Computed properties of Mo2Rh3Co3 (Amm2)

This crystal was derived from Mo2Ru3Co3 (Amm2; itself made from MoRu3 by substitution) by replacing Ru by Rh.

Structure relaxed by PBEsol in the program VASP. Also run on that structure: r2SCAN (VASP) and TM (VASP). Relaxed separately: the machine-learned potential PET-OMat-S.

Computing times, on virtual CPUs of a shared Intel Xeon server
Method | k-points | One run
PBEsol (VASP) | 8×8×8 | not given
r2SCAN (VASP) | 8×8×8 | not given
TM (VASP) | 8×8×8 | not given
PET-OMat-S | n/a | under 1 s on 1 CPU
PBEsol+DMFT (w2dynamics) | 8×8×8 | 16 min on 16 CPUs
One run is the wall time to compute the 8-atom cell from scratch, at fixed geometry with those k-points, plus any analysis of its bands, orbitals and charges, which differs between methods. DMFT's k-points and times are for primitive cells, which can have fewer atoms, and one run covers its bands and all the iterations of its loop.

TM is Tao and Mo's meta-GGA, which comes from an expansion of the density matrix. The density of states is a broadened average over interpolated bands, and can be 20% or more from the value at the Fermi level itself. The spins were started parallel, and another order may lie lower.

The crystal is orthorhombic (Amm2). Its primitive cell in extended XYZ format, in Å:
8
Lattice="4.1993 0 0 0 2.6443 4.5324 0 -2.6443 4.5324" pbc="T T T"
Co 0 -1.353 3.752
Co 0 1.353 3.752
Co 2.1 0 7.575
Mo 2.1 0 3.06
Mo 0 0 6.127
Rh 0 0 1.501
Rh 2.1 1.328 5.246
Rh 2.1 -1.328 5.246

Property | Method and value
Formation energy (eV/atom) | PBEsol gives −0.139, PET-OMat-S gives −0.127
Spin moment per atom (μB) | PBEsol gives 0.19, r2SCAN gives 0.36, TM gives 0.27
Volume per atom (Å³) | PBEsol gives 12.58, PET-OMat-S gives 13.04
Bulk modulus (GPa) | PET-OMat-S gives 236
Density of states at E_F (states/eV per atom) | PBEsol gives 0.74, r2SCAN gives 0.63, TM gives 0.63

It has no band gap in PBEsol, and the states at the Fermi level are mainly Co d and Rh d. Dynamical mean-field theory (PBEsol+DMFT in w2dynamics; U = 7.3 eV and J = 0.88 eV on Co d; U = 3.2 eV and J = 0.53 eV on Mo d; U = 4.5 eV and J = 0.67 eV on Rh d) describes the paramagnet at 600 K. Such results depend on U and J. The paramagnet is a Fermi liquid. It has a mass enhancement of 1.5 and no large unscreened d moment.

At 0 K, PET-OMat-S finds no imaginary vibration in a supercell of 64 atoms.